Relaxed structures: Pt2Ni5

Films of Pt2Ni5 with (001) faces were cut to different thicknesses. Each has the bulk's composition, and bare surfaces. Indices refer to the conventional cell of the ordered crystal (C2/m). On the cubic axes of the simpler crystal in which Ni and Pt aren't told apart, (001) is of the type {210}. The in-plane lattice was held at the bulk's, and all atoms relaxed.

The (001) surface of Pt2Ni5 (C2/m), 5.7 Å film, spin-polarized, relaxed in PBEsol:
7
Lattice="4.405 0 0 -1.5151 3.3245 0 0 0 17.8655" pbc="T T F"
Ni 1.529 2.704 6.642
Ni 3.586 1.634 7.393
Pt 1.371 0.625 7.938
Ni 2.104 2.967 8.933
Pt -0.052 1.984 9.927
Ni 2.138 0.974 10.473
Ni 2.68 3.229 11.224

The (001) surface of Pt2Ni5 (C2/m), 5.7 Å film, spin-polarized, relaxed in r2SCAN:
7
Lattice="4.4299 -0.0016 0 -1.5249 3.346 0 0 0 17.8655" pbc="T T F"
Ni 1.468 2.69 6.587
Ni 3.592 1.637 7.365
Pt 1.372 0.625 7.925
Ni 2.115 2.984 8.933
Pt -0.047 1.999 9.94
Ni 2.164 0.986 10.5
Ni 2.762 3.279 11.279

The (001) surface of Pt2Ni5 (C2/m), 11.3 Å film, spin-polarized, relaxed in PBEsol:
14
Lattice="4.405 0 0 -1.5151 3.3245 0 0 0 23.5291" pbc="T T F"
Ni 1.509 2.695 6.645
Ni 3.59 1.636 7.349
Pt 1.392 0.634 7.974
Ni 2.095 2.962 8.955
Pt -0.108 1.958 9.816
Ni 2.105 0.959 10.607
Ni 2.765 3.268 11.358
Ni 0.658 2.308 12.171
Ni 2.834 1.291 12.922
Pt 0.641 0.292 13.713
Ni 1.329 2.613 14.574
Pt 3.547 1.616 15.555
Ni 1.349 0.615 16.18
Ni 1.914 2.88 16.884

The (001) surface of Pt2Ni5 (C2/m), 11.3 Å film, spin-polarized, relaxed in r2SCAN:
14
Lattice="4.4299 -0.0016 0 -1.5249 3.346 0 0 0 23.5291" pbc="T T F"
Ni 1.555 2.729 6.599
Ni 3.605 1.643 7.35
Pt 1.402 0.639 7.93
Ni 2.097 2.976 8.909
Pt -0.123 1.964 9.807
Ni 2.109 0.961 10.606
Ni 2.777 3.286 11.357
Ni 0.664 2.323 12.173
Ni 2.857 1.302 12.923
Pt 0.659 0.3 13.722
Ni 1.344 2.633 14.62
Pt 3.564 1.624 15.599
Ni 1.36 0.62 16.179
Ni 1.886 2.88 16.93

The (001) surface of Pt2Ni5 (C2/m), 17.0 Å film, spin-polarized, relaxed in PBEsol:
21
Lattice="4.405 0 0 -1.5151 3.3245 0 0 0 29.1927" pbc="T T F"
Ni 1.522 2.701 6.648
Ni 3.596 1.639 7.353
Pt 1.396 0.636 7.971
Ni 2.099 2.964 8.954
Pt -0.104 1.96 9.817
Ni 2.109 0.961 10.601
Ni 2.772 3.271 11.363
Ni 0.659 2.308 12.168
Ni 2.839 1.294 12.906
Pt 0.661 0.301 13.729
Ni 1.319 2.609 14.596
Pt 3.492 1.592 15.464
Ni 1.315 0.599 16.287
Ni 1.979 2.909 17.024
Ni -0.134 1.947 17.83
Ni 2.044 0.931 18.591
Pt 2.742 3.257 19.375
Ni 0.539 2.253 20.239
Pt 2.757 1.257 21.222
Ni 0.558 0.254 21.84
Ni 1.116 2.516 22.545

The (001) surface of Pt2Ni5 (C2/m), 17.0 Å film, spin-polarized, relaxed in r2SCAN:
21
Lattice="4.4299 -0.0016 0 -1.5249 3.346 0 0 0 29.1927" pbc="T T F"
Ni 1.56 2.732 6.585
Ni 3.612 1.646 7.334
Pt 1.407 0.641 7.908
Ni 2.102 2.978 8.894
Pt -0.116 1.967 9.796
Ni 2.117 0.965 10.577
Ni 2.786 3.29 11.344
Ni 0.666 2.324 12.158
Ni 2.855 1.301 12.886
Pt 0.669 0.305 13.723
Ni 1.326 2.625 14.596
Pt 3.507 1.598 15.47
Ni 1.321 0.602 16.307
Ni 1.985 2.925 17.035
Ni -0.135 1.959 17.848
Ni 2.059 0.938 18.616
Pt 2.768 3.282 19.397
Ni 0.549 2.271 20.299
Pt 2.769 1.262 21.285
Ni 0.564 0.257 21.859
Ni 1.091 2.518 22.608
